Crystal record: HfGe2SSe5 (Cm)

HfGe2SSe5 was modelled from Sn3SSe5 (P31m; itself made from SnSe2 by substitution) by replacing 66.7% of the Sn by Ge in an ordered pattern, then replacing Sn by Hf.

How was it computed?
VASP relaxed the cell in HSE06+D3, with PBE PAW potentials (S, Ge_d, Se, Hf_pv), a 500 eV cutoff, Gaussian smearing of 0.1 eV, 25% exact exchange screened at 0.2 1/Å, and energies, forces and stresses corrected to twice the k-points along each axis by r2SCAN's change. That geometry also served for r2SCAN+rVV10 (VASP). A copy was also relaxed with r2SCAN+D3(BJ) (VASP).

Computing times, on virtual CPUs of a shared Intel Xeon server
Method | k-points | One run
HSE06+D3 (VASP) | 3×3×3 | 5.5 min on 16 CPUs
r2SCAN+D3(BJ) (VASP) | 5×5×5 | 3.7 min on 2 CPUs
r2SCAN+rVV10 (VASP) | 5×5×5 | 5.8 min on 2 CPUs
TASK (VASP) | 5×5×5 | 6.3 min on 1 CPU
One run is the wall time to compute the 9-atom cell from scratch, at fixed geometry with those k-points, plus any analysis of its bands, orbitals and charges, which differs between methods. Semilocal runs correct the energies, forces and stresses of HSE06+D3 (VASP) for a coarse k-mesh, and a single run's time leaves them out.

The formation energy's elemental references include the S8 molecule. HSE06+D3 (VASP): In tests on layered crystals, this functional mostly had a layer's own lattice within 1%, but put the layers 2 to 3% too far apart. The HSE06+D3 k-mesh is coarse, which can put its gap about 0.05 eV off.

Where are the atoms?
The crystal is monoclinic (Cm). Its primitive cell in extended XYZ format, in Å:
9
Lattice="-3.149 -5.4399 0.0608 -3.1545 5.4574 -0.0304 0.0706 0.122 -6.3839" pbc="T T T"
S -3.005 -5.191 -4.943
Se -2.124 0.032 -1.48
Se -2.069 3.632 -1.51
Se -3.241 -1.704 -4.853
Se -2.119 -3.661 -1.436
Se -3.018 1.798 -4.884
Ge -4.186 -3.64 -0.016
Ge -4.226 0.014 -0.046
Hf -0.938 -1.62 -6.154

What does the calculation predict?
Band gap (eV): HSE06+D3 gives 0.76, r2SCAN+D3(BJ) gives 0.25, r2SCAN+rVV10 gives 0.30
Formation energy (eV/atom): r2SCAN+D3(BJ) gives −0.591
Volume per atom (Å³): HSE06+D3 gives 24.36, r2SCAN+D3(BJ) gives 23.83

In HSE06+D3 the valence edge is mainly Se p. Local-orbital LDA in the program GPAW disagrees on the band gap, giving 0.00 eV. LDA in the program GPAW disagrees on the band gap, giving 0.00 eV.